Crystal record: Sc2NiZn (Fm-3m)

Sc2NiZn was modelled from Y2NiZn (Fm-3m) by replacing Y by Sc.

Method
The DFT code relaxed the cell in r2SCAN, with the DFT code's soft PAW datasets, plane waves to 500 eV, Gaussian smearing of 0.1 eV. A copy was also relaxed with PBEsol.

Computing times, on virtual CPUs of a shared AMD EPYC server
Method | k-points | One run
r2SCAN | 10×10×10 | 27 s on 1 CPU
PBEsol | 10×10×10 | 16 s on 1 CPU
r2SCAN+rVV10 | 10×10×10 | 16 s on 1 CPU
HSE06 | 8×8×8 | 25 s on 4 CPUs
HISS | 8×8×8 | 25 s on 4 CPUs
PBEsol+DMFT (w2dynamics) | 16×16×16 | not given
One run is the wall time to compute the 4-atom cell from scratch, at fixed geometry with those k-points, plus any analysis of its bands, orbitals and charges, which differs between methods. DMFT's k-points and times are for primitive cells, which can have fewer atoms, and one run covers its bands and all the iterations of its loop.

The properties listed below are for a state with no moment on Ni. The plasma energy is the unscreened one, from the bands' slopes on the Fermi surface, which was sampled on a fine grid of its own, and not on the k-mesh. It is not the plasmon's energy, which is shifted by transitions between bands. Among metals that have been measured, Drude fits to optical data mostly come within 10% of such values for simple and noble metals. They are up to about 40% lower for transition metals and their compounds, and lower still for strongly correlated ones. The resistivity is only the part that phonons cause in a perfect, ordered crystal, by the Boltzmann equation with harmonic phonons and no thermal expansion. In tests, half of 74 compounds measured 1.1 to 2 times r2SCAN's value, or 1.2 to 2.1 times PBEsol's, in part from their defects. A quarter measured more, carbides often several times as much, and a few about a third less than was computed.

Structure
The crystal is cubic (Fm-3m). Its primitive cell in POSCAR format:
Sc2NiZn
1.0
0 3.2381 3.2381
3.2381 0 3.2381
3.2381 3.2381 0
Ni Zn Sc
1 1 2
Direct
0 0 0
0.5 0.5 0.5
0.25 0.25 0.25
0.75 0.75 0.75

Properties
Formation energy (eV/atom): r2SCAN gives −0.427, PBEsol gives −0.415
Volume per atom (Å³): r2SCAN gives 16.98, PBEsol gives 16.56
Resistivity from phonons at 300 K (mean over directions), in μΩ cm: r2SCAN gives 26.5, PBEsol gives 28.6
Drude plasma energy (mean over directions), in eV: r2SCAN gives 4.72, PBEsol gives 4.41

It has no band gap in r2SCAN. It has none in HSE06 or HISS either. Dynamical mean-field theory (PBEsol+DMFT in w2dynamics; U = 8.5 eV and J = 0.93 eV on Ni d) describes the paramagnet at 600 K. Such results depend on U and J. The paramagnet is a Fermi liquid. It has a mass enhancement of 1.1 and no large unscreened d moment.

Stability
At 0 K, r2SCAN finds no imaginary vibration in a supercell of 108 atoms, though the machine-learned potential PET-OMat-S finds a vibration that is very soft or unstable.